Relaxed structures: Li2SnF6

Biaxial strain was applied to Li2SnF6 in the (10-10) plane. Positive strain is tensile. The atoms and the rest of the lattice relaxed, so that the only stress is the imposed one.

Li2SnF6 (P321), +1% biaxial strain in the (10-10) plane, relaxed in r2SCAN:
{"group": "C2", "cell": {"a": 14.978, "b": 8.799, "c": 4.682, "beta": 90.1}, "sites": [["F", "4c", 0.0511, 0.8346, 0.2672], ["F", "4c", 0.0578, 0.4858, 0.2414], ["F", "4c", 0.0585, 0.1589, 0.2689], ["F", "4c", 0.1087, 0.0073, 0.7368], ["F", "4c", 0.1091, 0.6607, 0.7737], ["F", "4c", 0.114, 0.3345, 0.7747], ["F", "4c", 0.214, 0.6692, 0.2392], ["F", "4c", 0.224, 0.0046, 0.2283], ["F", "4c", 0.2286, 0.3449, 0.2382], ["Li", "2a", 0, 0.2952, 0], ["Li", "2b", 0, 0.6334, 0.5], ["Li", "4c", 0.149, 0.8497, 0.9991], ["Li", "4c", 0.1835, 0.1854, 0.4982], ["Sn", "2b", 0, 0.9999, 0.5], ["Sn", "4c", 0.1665, 0.5002, 0.0058]]}

Li2SnF6 (P321), +1% biaxial strain in the (10-10) plane, relaxed in PBEsol:
{"group": "C2", "cell": {"a": 15.07, "b": 8.852, "c": 4.731, "beta": 90.12}, "sites": [["F", "4c", 0.0508, 0.8347, 0.2688], ["F", "4c", 0.058, 0.4858, 0.2424], ["F", "4c", 0.0586, 0.1584, 0.2706], ["F", "4c", 0.1085, 0.0076, 0.7353], ["F", "4c", 0.1094, 0.6605, 0.7772], ["F", "4c", 0.1138, 0.335, 0.7788], ["F", "4c", 0.2139, 0.6692, 0.2395], ["F", "4c", 0.2242, 0.004, 0.2241], ["F", "4c", 0.2286, 0.3454, 0.2397], ["Li", "2a", 0, 0.2939, 0], ["Li", "2b", 0, 0.6326, 0.5], ["Li", "4c", 0.1485, 0.8502, 0.9992], ["Li", "4c", 0.1839, 0.1858, 0.4983], ["Sn", "2b", 0, 0.9998, 0.5], ["Sn", "4c", 0.1665, 0.5002, 0.0082]]}

Li2SnF6 (P321), +1% biaxial strain in the (10-10) plane, relaxed in HSE06:
{"group": "C2", "cell": {"a": 15.107, "b": 8.878, "c": 4.769, "beta": 90.28}, "sites": [["F", "4c", 0.0515, 0.8374, 0.2716], ["F", "4c", 0.0578, 0.1572, 0.2742], ["F", "4c", 0.0594, 0.4897, 0.2468], ["F", "4c", 0.107, 0.0056, 0.7355], ["F", "4c", 0.1104, 0.6604, 0.7863], ["F", "4c", 0.1127, 0.3376, 0.7887], ["F", "4c", 0.2154, 0.6659, 0.243], ["F", "4c", 0.2258, 0.0031, 0.217], ["F", "4c", 0.227, 0.3454, 0.2408], ["Li", "2a", 0, 0.2892, 0], ["Li", "2b", 0, 0.6294, 0.5], ["Li", "4c", 0.1469, 0.852, 0.0001], ["Li", "4c", 0.186, 0.186, 0.4929], ["Sn", "2b", 0, 0.9996, 0.5], ["Sn", "4c", 0.1663, 0.5005, 0.0136]]}

Li2SnF6 (P321), +2% biaxial strain in the (10-10) plane, relaxed in r2SCAN:
{"group": "C2", "cell": {"a": 14.874, "b": 8.886, "c": 4.728, "beta": 90.2}, "sites": [["F", "4c", 0.0515, 0.8359, 0.2695], ["F", "4c", 0.0577, 0.4866, 0.2432], ["F", "4c", 0.059, 0.1582, 0.2729], ["F", "4c", 0.1084, 0.007, 0.7391], ["F", "4c", 0.1088, 0.6599, 0.7767], ["F", "4c", 0.1136, 0.3354, 0.7792], ["F", "4c", 0.2144, 0.6681, 0.238], ["F", "4c", 0.2242, 0.0041, 0.2269], ["F", "4c", 0.2288, 0.3458, 0.2372], ["Li", "2a", 0, 0.2908, 0], ["Li", "2b", 0, 0.6331, 0.5], ["Li", "4c", 0.1485, 0.8488, 0.9985], ["Li", "4c", 0.1841, 0.1879, 0.4968], ["Sn", "2b", 0, 0.9996, 0.5], ["Sn", "4c", 0.1664, 0.5005, 0.0071]]}

Li2SnF6 (P321), +2% biaxial strain in the (10-10) plane, relaxed in PBEsol:
{"group": "C2", "cell": {"a": 14.965, "b": 8.939, "c": 4.778, "beta": 90.3}, "sites": [["F", "4c", 0.0513, 0.8361, 0.2712], ["F", "4c", 0.0581, 0.4868, 0.2449], ["F", "4c", 0.0592, 0.1576, 0.2749], ["F", "4c", 0.1082, 0.0073, 0.7378], ["F", "4c", 0.109, 0.6599, 0.781], ["F", "4c", 0.113, 0.3362, 0.7841], ["F", "4c", 0.2144, 0.668, 0.2392], ["F", "4c", 0.2246, 0.0035, 0.2222], ["F", "4c", 0.2288, 0.3462, 0.2384], ["Li", "2a", 0, 0.2894, 0], ["Li", "2b", 0, 0.6321, 0.5], ["Li", "4c", 0.1481, 0.8495, 0.9991], ["Li", "4c", 0.1845, 0.188, 0.4957], ["Sn", "2b", 0, 0.9995, 0.5], ["Sn", "4c", 0.1663, 0.5005, 0.0101]]}

Li2SnF6 (P321), +2% biaxial strain in the (10-10) plane, relaxed in HSE06 (doubtful: this method may have relaxed the cell to another structure than the given one):
{"group": "C2", "cell": {"a": 15.003, "b": 8.966, "c": 4.821, "beta": 95.04}, "sites": [["F", "4c", 0.0648, 0.8361, 0.3222], ["F", "4c", 0.0691, 0.1508, 0.3186], ["F", "4c", 0.0734, 0.5063, 0.312], ["F", "4c", 0.0907, 0.0015, 0.8143], ["F", "4c", 0.0942, 0.3451, 0.8445], ["F", "4c", 0.1014, 0.6676, 0.8268], ["F", "4c", 0.2272, 0.6683, 0.2488], ["F", "4c", 0.2361, 0.349, 0.2401], ["F", "4c", 0.241, 0.0041, 0.2158], ["Li", "2a", 0, 0.2497, 0], ["Li", "2b", 0, 0.6383, 0.5], ["Li", "4c", 0.1502, 0.8504, 0.043], ["Li", "4c", 0.1994, 0.1749, 0.4138], ["Sn", "2b", 0, 0.9952, 0.5], ["Sn", "4c", 0.1622, 0.5043, 0.0412]]}

Li2SnF6 (P321), +2% biaxial strain in the (10-10) plane, other dimensions held, relaxed in r2SCAN:
{"group": "C2", "cell": {"a": 15.09, "b": 8.886, "c": 4.728, "beta": 90.0}, "sites": [["F", "4c", 0.0512, 0.1638, 0.731], ["F", "4c", 0.058, 0.842, 0.7289], ["F", "4c", 0.0585, 0.513, 0.7574], ["F", "4c", 0.1078, 0.9936, 0.2647], ["F", "4c", 0.1097, 0.3403, 0.2216], ["F", "4c", 0.1141, 0.6641, 0.2199], ["F", "4c", 0.2142, 0.3325, 0.7607], ["F", "4c", 0.2247, 0.9957, 0.776], ["F", "4c", 0.2279, 0.6542, 0.7616], ["Li", "2a", 0, 0.7069, 0], ["Li", "2b", 0, 0.3677, 0.5], ["Li", "4c", 0.1485, 0.1498, 0.0017], ["Li", "4c", 0.1842, 0.8138, 0.502], ["Sn", "2b", 0, 0.0003, 0.5], ["Sn", "4c", 0.1665, 0.4997, 0.9917]]}

Li2SnF6 (P321), +2% biaxial strain in the (10-10) plane, other dimensions held, relaxed in PBEsol:
{"group": "C2", "cell": {"a": 15.18, "b": 8.939, "c": 4.778, "beta": 90.0}, "sites": [["F", "4c", 0.051, 0.1636, 0.7294], ["F", "4c", 0.0581, 0.8425, 0.7272], ["F", "4c", 0.0587, 0.5126, 0.7553], ["F", "4c", 0.1076, 0.9931, 0.2665], ["F", "4c", 0.1102, 0.3401, 0.2165], ["F", "4c", 0.1135, 0.6632, 0.2147], ["F", "4c", 0.2144, 0.333, 0.7587], ["F", "4c", 0.2249, 0.9967, 0.781], ["F", "4c", 0.2278, 0.6541, 0.7601], ["Li", "2a", 0, 0.7081, 0], ["Li", "2b", 0, 0.3685, 0.5], ["Li", "4c", 0.148, 0.1492, 0.0018], ["Li", "4c", 0.1846, 0.8138, 0.5027], ["Sn", "2b", 0, 0.0002, 0.5], ["Sn", "4c", 0.1665, 0.4997, 0.9882]]}

Li2SnF6 (P321), +2% biaxial strain in the (10-10) plane, other dimensions held, relaxed in HSE06:
{"group": "C2", "cell": {"a": 15.225, "b": 8.966, "c": 4.816, "beta": 90.0}, "sites": [["F", "4c", 0.0517, 0.1609, 0.7266], ["F", "4c", 0.0573, 0.8439, 0.7239], ["F", "4c", 0.0602, 0.5065, 0.7464], ["F", "4c", 0.1058, 0.9953, 0.2665], ["F", "4c", 0.1114, 0.6595, 0.2005], ["F", "4c", 0.1123, 0.3391, 0.2033], ["F", "4c", 0.2168, 0.3374, 0.7518], ["F", "4c", 0.2256, 0.6547, 0.7562], ["F", "4c", 0.2263, 0.999, 0.791], ["Li", "2a", 0, 0.7144, 0], ["Li", "2b", 0, 0.3712, 0.5], ["Li", "4c", 0.146, 0.1468, 0.0021], ["Li", "4c", 0.1873, 0.8147, 0.5104], ["Sn", "2b", 0, 0.0005, 0.5], ["Sn", "4c", 0.1663, 0.4993, 0.9795]]}
